Computed properties of Ag4Fe2Sn2Se7S (Pm)

This crystal was built from Ag2FeSnSe4 (Pmn21) by replacing 12.5% of the Se by S in an ordered pattern.

Method
VASP relaxed the cell in PBEsol, with PBE PAW potentials (S, Fe, Se, Ag, Sn_d), a 450 eV cutoff, Gaussian smearing of 0.1 eV. That geometry also served for the hybrid HSE06 (VASP).

Computing times, on virtual CPUs of a shared Intel Xeon server
Method | k-points | One run
PBEsol (VASP) | 4×4×5 | 4.3 min on 16 CPUs
r2SCAN (VASP) | 4×4×5 | 14 min on 8 CPUs
TM (VASP) | 4×4×5 | 13 min on 8 CPUs
HSE06 (VASP) | 2×3×3 | 50 min on 16 CPUs
One run is the wall time to compute the 16-atom cell from scratch, at fixed geometry with those k-points, plus any analysis of its bands, orbitals and charges, which differs between methods.

The formation energy's elemental references include the S8 molecule. Bulk Ag4Fe2Sn2Se7S was computed with parallel spins. At its relaxed geometry under PBEsol, one antiparallel start ends about 15 meV per magnetic atom lower, so the moment, gap and stability given are not the ground state's.

Structure
data_Ag4Fe2Sn2Se7S
_symmetry_space_group_name_H-M 'Pm'
_symmetry_Int_Tables_number 6
_cell_length_a 6.804
_cell_length_b 8.127
_cell_length_c 7.203
_cell_angle_alpha 90
_cell_angle_beta 90.27
_cell_angle_gamma 90
loop_
_atom_site_label
_atom_site_fract_x
_atom_site_fract_y
_atom_site_fract_z
Fe1 0.499 0 0.3287
Fe2 0.9806 0.5 0.6685
S1 0.8288 0 0.3431
Se1 0.3287 0.5 0.6632
Se2 0.3719 0 0.6325
Se3 0.8708 0.5 0.3572
Se4 0.3744 0.2304 0.162
Se5 0.878 0.2655 0.8386
Ag1 0.9931 0.2349 0.1865
Ag2 0.4994 0.2506 0.8209
Sn1 0.9864 0 0.6564
Sn2 0.486 0.5 0.3346

Stability
At 0 K, the machine-learned potential PET-OMat-S finds no imaginary vibration in a supercell of 32 atoms.

Properties
Method | Band gap (eV) | Formation energy (eV/atom) | Spin moment per atom (μB) | Volume per atom (Å³)
PBEsol | 0.00 | −0.166 | 0.49 | 24.89
HSE06 | 0.58 | n/a | 0.50 | n/a

It has no band gap in PBEsol. PBEsol+DMFT in the program w2dynamics has no result, as it moved more charge than its fixed density allows.